Crystal record: LuCuBiI (P3m1)

LuCuBiI was modelled from LuCuPI (P3m1; itself made from ScCuS2 by substitution) by replacing P by Bi.

VASP relaxed the cell in PBEsol, with PBE PAW potentials (Cu, I, Lu_3, Bi_d), a 520 eV cutoff, Gaussian smearing of 0.02 eV. That geometry also served for the hybrid HSE06 (VASP) and mBJ (VASP). A copy was also relaxed with the machine-learned potential PET-OMat-S+D3(BJ).

Computing times, on virtual CPUs of a shared server
Method | k-points | One run
PBEsol (VASP) | 8×8×4 | 62 s on 1 CPU
mBJ (VASP) | 8×8×4 | 8.3 min on 1 CPU
HSE06 (VASP) | 4×4×2 | 5.3 min on 1 CPU
PET-OMat-S+D3(BJ) | n/a | under 1 s on 1 CPU
One run is the wall time to compute the 4-atom cell from scratch, at fixed geometry with those k-points, plus any analysis of its bands, orbitals and charges, which differs between methods.

A machine-learned potential finds that this structure, once disturbed, distorts and gains at least 434 meV per atom. Spin-orbit coupling is left out of the properties listed below, though the crystal holds Bi and I. The formation energy's elemental references include the I2 molecule.

data_LuCuBiI
_symmetry_space_group_name_H-M 'P3m1'
_symmetry_Int_Tables_number 156
_cell_length_a 4.391
_cell_length_b 4.391
_cell_length_c 6.982
_cell_angle_alpha 90
_cell_angle_beta 90
_cell_angle_gamma 120
loop_
_atom_site_label
_atom_site_fract_x
_atom_site_fract_y
_atom_site_fract_z
Bi1 0 0 0.7715
Cu1 0 0 0.4053
I1 0.3333 0.6667 0.2819
Lu1 0.6667 0.3333 0.984

Property | Method and value
Band gap (eV) | PBEsol gives 0.00, HSE06 gives 0.20, mBJ gives 0.29
Formation energy (eV/atom) | PBEsol gives −0.209, PET-OMat-S+D3(BJ) gives −0.184
Volume per atom (Å³) | PBEsol gives 29.14, PET-OMat-S+D3(BJ) gives 29.25
Bulk modulus (GPa) | PET-OMat-S+D3(BJ) gives 33

It has no band gap in PBEsol.

At 0 K, PET-OMat-S+D3(BJ) finds no imaginary vibration in a supercell of 32 atoms.